Relaxed structures from a DFT study of vanadium (V, which isn't a vacancy) on Sn's site in SnO2 (P42/mnm)

They can include metastable forms and reference structures, such as a clean host or a free molecule. Learned potentials proposed many of the starting structures, and made any amorphous part.

A periodic cell (O48Sn23V, charge -1, net moment 2 μB), relaxed in DD-RSH-CAM:
72
Lattice="9.5187 0 0 0 9.5187 0 0 0 9.6027" pbc="T T T"
O 3.838 0.913 1.6
O 8.602 0.916 1.595
Sn 2.354 2.353 1.581
Sn 7.168 2.352 1.594
O 0.915 3.837 1.601
O 5.687 3.833 1.599
O 3.834 5.686 1.599
O 8.606 5.682 1.6
Sn 2.353 7.167 1.594
Sn 7.167 7.166 1.581
O 0.919 8.602 1.595
O 5.683 8.606 1.6
Sn 0.001 0 3.166
Sn 4.76 0 3.198
O 1.466 1.466 3.208
O 6.215 1.463 3.203
O 3.297 3.296 3.188
O 8.057 3.304 3.203
Sn 0.001 4.759 3.197
Sn 4.76 4.759 3.191
O 1.463 6.214 3.204
O 6.224 6.223 3.188
O 3.306 8.056 3.204
O 8.054 8.053 3.208
O 3.846 0.922 4.8
O 8.605 0.914 4.8
Sn 2.385 2.385 4.8
Sn 7.147 2.373 4.8
O 0.923 3.846 4.8
O 5.68 3.841 4.8
O 3.841 5.678 4.8
O 8.597 5.673 4.8
Sn 2.374 7.146 4.8
Sn 7.135 7.134 4.8
O 0.915 8.604 4.8
O 5.674 8.597 4.8
Sn 0.001 0 6.434
Sn 4.76 0 6.402
O 1.467 1.466 6.392
O 6.215 1.462 6.396
O 3.297 3.296 6.411
O 8.057 3.305 6.396
Sn 0.001 4.759 6.402
Sn 4.76 4.759 6.409
O 1.463 6.214 6.396
O 6.224 6.223 6.411
O 3.306 8.056 6.396
O 8.054 8.053 6.391
O 3.838 0.913 7.999
O 8.603 0.918 8.004
Sn 2.354 2.353 8.018
Sn 7.168 2.352 8.005
O 0.915 3.837 7.999
O 5.687 3.833 8.001
O 3.834 5.686 8.001
O 8.607 5.682 7.999
Sn 2.353 7.167 8.005
Sn 7.167 7.166 8.018
O 0.917 8.601 8.005
O 5.683 8.606 8
V 0.003 0.002 9.601
Sn 4.76 0.001 9.601
O 1.442 1.441 9.601
O 6.204 1.468 9.601
O 3.297 3.296 9.601
O 8.052 3.316 9.601
Sn 0.001 4.759 9.601
Sn 4.76 4.759 9.601
O 1.469 6.203 9.601
O 6.223 6.223 9.601
O 3.317 8.05 9.601
O 8.078 8.077 9.601
